Relaxed structures: Ga2PAs

In Ga2PAs, every As atom was replaced by N or Bi. Each began in the structure of Ga2PAs, and the atoms and the lattice relaxed within its symmetry.

Ga2PAs (P3m1), relaxed in r2SCAN (our DFT code):
{"group": "P3m1", "cell": {"a": 3.917, "c": 6.463}, "sites": [["As", "1c", "2/3", "1/3", 0.8733], ["Ga", "1b", "1/3", "2/3", 0.0075], ["Ga", "1c", "2/3", "1/3", 0.4929], ["P", "1b", "1/3", "2/3", 0.3743]]}

Ga2PAs (P3m1), relaxed in MS-PBEl (VASP):
{"group": "P3m1", "cell": {"a": 3.952, "c": 6.482}, "sites": [["As", "1c", "2/3", "1/3", 0.8743], ["Ga", "1b", "1/3", "2/3", 0.0069], ["Ga", "1c", "2/3", "1/3", 0.4915], ["P", "1b", "1/3", "2/3", 0.3753]]}

Ga2PN (P3m1), relaxed in r2SCAN (our DFT code):
{"group": "P3m1", "cell": {"a": 3.514, "c": 5.835}, "sites": [["Ga", "1b", "1/3", "2/3", 0.9671], ["Ga", "1c", "2/3", "1/3", 0.5376], ["N", "1c", "2/3", "1/3", 0.873], ["P", "1b", "1/3", "2/3", 0.3704]]}

Ga2PN (P3m1), relaxed in MS-PBEl (VASP):
{"group": "P3m1", "cell": {"a": 3.535, "c": 5.856}, "sites": [["Ga", "1b", "1/3", "2/3", 0.968], ["Ga", "1c", "2/3", "1/3", 0.5372], ["N", "1c", "2/3", "1/3", 0.8718], ["P", "1b", "1/3", "2/3", 0.371]]}

Ga2PBi (P3m1), relaxed in r2SCAN (our DFT code):
{"group": "P3m1", "cell": {"a": 4.15, "c": 6.905}, "sites": [["Bi", "1c", "2/3", "1/3", 0.8697], ["Ga", "1b", "1/3", "2/3", 0.0315], ["Ga", "1c", "2/3", "1/3", 0.4721], ["P", "1b", "1/3", "2/3", 0.3747]]}

Ga2PBi (P3m1), relaxed in PBEsol (our DFT code):
{"group": "P3m1", "cell": {"a": 4.131, "c": 6.897}, "sites": [["Bi", "1c", "2/3", "1/3", 0.8679], ["Ga", "1b", "1/3", "2/3", 0.0341], ["Ga", "1c", "2/3", "1/3", 0.4696], ["P", "1b", "1/3", "2/3", 0.3764]]}

Ga2PBi (P3m1), relaxed in MS-PBEl (VASP):
{"group": "P3m1", "cell": {"a": 4.165, "c": 6.95}, "sites": [["Bi", "1c", "2/3", "1/3", 0.8685], ["Ga", "1b", "1/3", "2/3", 0.0333], ["Ga", "1c", "2/3", "1/3", 0.472], ["P", "1b", "1/3", "2/3", 0.3743]]}
